Relaxed structures: IrPtGe2

Films of IrPtGe2 with (001) faces were cut to different thicknesses. Each has the bulk's composition, and bare surfaces. Indices refer to the conventional cell of the ordered crystal (P21/m). The in-plane lattice was held at the bulk's, and all atoms relaxed.

The (001) surface of IrPtGe2 (P21/m), 6.2 Å film, relaxed in r2SCAN:
8
Lattice="5.5394 0 0 0 3.6909 0 0 0 18.1092" pbc="T T F"
Ge 4.395 0.923 6.54
Pt 2.742 2.768 7.451
Ir 5.465 2.768 7.687
Ge 1.456 0.923 8.428
Ge 4.035 2.768 9.681
Ir 0.026 0.923 10.422
Pt 2.749 0.923 10.659
Ge 1.096 2.768 11.569

The (001) surface of IrPtGe2 (P21/m), 6.2 Å film, relaxed in PBEsol:
8
Lattice="5.5151 0 0 0 3.6871 0 0 0 18.1092" pbc="T T F"
Ge 4.363 0.922 6.576
Pt 2.745 2.765 7.448
Ir 5.461 2.765 7.7
Ge 1.46 0.922 8.43
Ge 4.007 2.765 9.679
Ir 0.006 0.922 10.409
Pt 2.722 0.922 10.661
Ge 1.104 2.765 11.533

The (001) surface of IrPtGe2 (P21/m), 12.4 Å film, relaxed in r2SCAN:
16
Lattice="5.5394 0 0 0 3.6909 0 0 0 24.3085" pbc="T T F"
Ge 3.944 0.923 6.539
Ir 5.456 2.768 7.267
Pt 2.67 2.768 7.613
Ge 1.05 0.923 8.461
Ge 4.441 2.768 9.504
Pt 2.737 0.923 10.371
Ir 5.49 0.923 10.821
Ge 1.547 2.768 11.612
Ge 3.896 0.923 12.697
Ir 5.493 2.768 13.488
Pt 2.706 2.768 13.937
Ge 1.002 0.923 14.805
Ge 4.393 2.768 15.848
Pt 2.773 0.923 16.696
Ir 5.526 0.923 17.041
Ge 1.499 2.768 17.77

The (001) surface of IrPtGe2 (P21/m), 12.4 Å film, relaxed in PBEsol:
16
Lattice="5.5151 0 0 0 3.6871 0 0 0 24.3085" pbc="T T F"
Ge 3.916 0.922 6.601
Ir 5.429 2.765 7.287
Pt 2.649 2.765 7.678
Ge 1.03 0.922 8.489
Ge 4.433 2.765 9.54
Pt 2.739 0.922 10.357
Ir 5.478 0.922 10.853
Ge 1.564 2.765 11.607
Ge 3.855 0.922 12.701
Ir 5.456 2.765 13.455
Pt 2.68 2.765 13.952
Ge 0.986 0.922 14.769
Ge 4.389 2.765 15.819
Pt 2.77 0.922 16.631
Ir 5.505 0.922 17.021
Ge 1.503 2.765 17.708

The (001) surface of IrPtGe2 (P21/m), 18.6 Å film, relaxed in r2SCAN:
24
Lattice="5.5394 0 0 0 3.6909 0 0 0 30.5079" pbc="T T F"
Ge 3.943 0.923 6.527
Ir 5.46 2.768 7.235
Pt 2.673 2.768 7.608
Ge 1.035 0.923 8.447
Ge 4.462 2.768 9.485
Pt 2.731 0.923 10.336
Ir 5.481 0.923 10.811
Ge 1.578 2.768 11.585
Ge 3.853 0.923 12.669
Ir 5.49 2.768 13.392
Pt 2.711 2.768 13.968
Ge 0.926 0.923 14.74
Ge 4.469 2.768 15.768
Pt 2.684 0.923 16.54
Ir 5.445 0.923 17.116
Ge 1.541 2.768 17.839
Ge 3.816 0.923 18.923
Ir 5.453 2.768 19.697
Pt 2.664 2.768 20.171
Ge 0.933 0.923 21.023
Ge 4.36 2.768 22.061
Pt 2.722 0.923 22.9
Ir 5.474 0.923 23.273
Ge 1.452 2.768 23.981

The (001) surface of IrPtGe2 (P21/m), 18.6 Å film, relaxed in PBEsol:
24
Lattice="5.5151 0 0 0 3.6871 0 0 0 30.5079" pbc="T T F"
Ge 3.915 0.922 6.612
Ir 5.433 2.765 7.283
Pt 2.652 2.765 7.696
Ge 1.019 0.922 8.499
Ge 4.45 2.765 9.546
Pt 2.736 0.922 10.35
Ir 5.473 0.922 10.865
Ge 1.591 2.765 11.607
Ge 3.821 0.922 12.701
Ir 5.453 2.765 13.391
Pt 2.684 2.765 14
Ge 0.913 0.922 14.736
Ge 4.458 2.765 15.772
Pt 2.688 0.922 16.508
Ir 5.433 0.922 17.117
Ge 1.55 2.765 17.807
Ge 3.781 0.922 18.901
Ir 5.413 2.765 19.643
Pt 2.635 2.765 20.158
Ge 0.921 0.922 20.962
Ge 4.352 2.765 22.009
Pt 2.719 0.922 22.812
Ir 5.453 0.922 23.225
Ge 1.456 2.765 23.896
